Relaxed structures: Fe5Al8

In Fe5Al8, one Al atom in 16 (12-fold site) was replaced by Sc or Hf. All runs used one cell of 26 atoms, in which the atoms and the lattice relaxed.

Sc substituting for Al (12-fold site) in Fe5Al8 (I-43m), 1 in 16, spin-polarized, relaxed in r2SCAN (VASP):
{"group": "R3m", "cell": {"a": 12.585, "c": 7.578}, "sites": [["Al", "9b", 0.1048, 0.2095, 0.5508], ["Al", "9b", 0.1397, 0.0698, 0.0632], ["Al", "9b", 0.2206, 0.4411, 0.0598], ["Al", "18c", 0.0324, 0.3472, 0.7101], ["Fe", "3a", 0, 0, 0.3397], ["Fe", "9b", 0.0942, 0.5471, 0.898], ["Fe", "9b", 0.105, 0.5525, 0.5544], ["Fe", "9b", 0.2119, 0.4238, 0.4265], ["Sc", "3a", 0, 0, 0.7418]]}

Sc substituting for Al (12-fold site) in Fe5Al8 (I-43m), 1 in 16, spin-polarized, relaxed in PBEsol (VASP):
{"group": "R3m", "cell": {"a": 12.506, "c": 7.515}, "sites": [["Al", "9b", 0.1024, 0.2048, 0.5509], ["Al", "9b", 0.1388, 0.0694, 0.0631], ["Al", "9b", 0.2196, 0.4391, 0.0572], ["Al", "18c", 0.0347, 0.3467, 0.7095], ["Fe", "3a", 0, 0, 0.3435], ["Fe", "9b", 0.094, 0.547, 0.8983], ["Fe", "9b", 0.1044, 0.5522, 0.5554], ["Fe", "9b", 0.2106, 0.4212, 0.4249], ["Sc", "3a", 0, 0, 0.7502]]}

Sc substituting for Al (12-fold site) in Fe5Al8 (I-43m), 1 in 16, spin-polarized, relaxed in BEEF-vdW (VASP):
{"group": "R3m", "cell": {"a": 12.652, "c": 7.605}, "sites": [["Al", "9b", 0.1033, 0.2067, 0.5512], ["Al", "9b", 0.1389, 0.0695, 0.0635], ["Al", "9b", 0.2201, 0.4402, 0.0584], ["Al", "18c", 0.0336, 0.3472, 0.7092], ["Fe", "3a", 0, 0, 0.3436], ["Fe", "9b", 0.0938, 0.5469, 0.8983], ["Fe", "9b", 0.1039, 0.552, 0.5542], ["Fe", "9b", 0.2112, 0.4224, 0.4257], ["Sc", "3a", 0, 0, 0.7477]]}

Hf substituting for Al (12-fold site) in Fe5Al8 (I-43m), 1 in 16, spin-polarized, relaxed in r2SCAN (VASP):
{"group": "R3m", "cell": {"a": 12.614, "c": 7.572}, "sites": [["Al", "9b", 0.1057, 0.2113, 0.549], ["Al", "9b", 0.1385, 0.0692, 0.0638], ["Al", "9b", 0.2204, 0.4408, 0.0595], ["Al", "18c", 0.0332, 0.3477, 0.7113], ["Fe", "3a", 0, 0, 0.3447], ["Fe", "9b", 0.094, 0.547, 0.8969], ["Fe", "9b", 0.1063, 0.5531, 0.5536], ["Fe", "9b", 0.2121, 0.4242, 0.4255], ["Hf", "3a", 0, 0, 0.7425]]}

Hf substituting for Al (12-fold site) in Fe5Al8 (I-43m), 1 in 16, spin-polarized, relaxed in PBEsol (VASP):
{"group": "R3m", "cell": {"a": 12.524, "c": 7.504}, "sites": [["Al", "9b", 0.1038, 0.2077, 0.5487], ["Al", "9b", 0.1388, 0.0694, 0.0648], ["Al", "9b", 0.2195, 0.439, 0.0582], ["Al", "18c", 0.0347, 0.3468, 0.7101], ["Fe", "3a", 0, 0, 0.3504], ["Fe", "9b", 0.0938, 0.5469, 0.8963], ["Fe", "9b", 0.1065, 0.5532, 0.5547], ["Fe", "9b", 0.2104, 0.4208, 0.424], ["Hf", "3a", 0, 0, 0.7491]]}

Hf substituting for Al (12-fold site) in Fe5Al8 (I-43m), 1 in 16, spin-polarized, relaxed in BEEF-vdW (VASP):
{"group": "R3m", "cell": {"a": 12.668, "c": 7.596}, "sites": [["Al", "9b", 0.1048, 0.2096, 0.5494], ["Al", "9b", 0.1391, 0.0696, 0.0642], ["Al", "9b", 0.2201, 0.4403, 0.0593], ["Al", "18c", 0.0336, 0.3472, 0.7105], ["Fe", "3a", 0, 0, 0.3489], ["Fe", "9b", 0.094, 0.547, 0.8967], ["Fe", "9b", 0.1051, 0.5526, 0.5543], ["Fe", "9b", 0.2109, 0.4219, 0.4231], ["Hf", "3a", 0, 0, 0.7471]]}
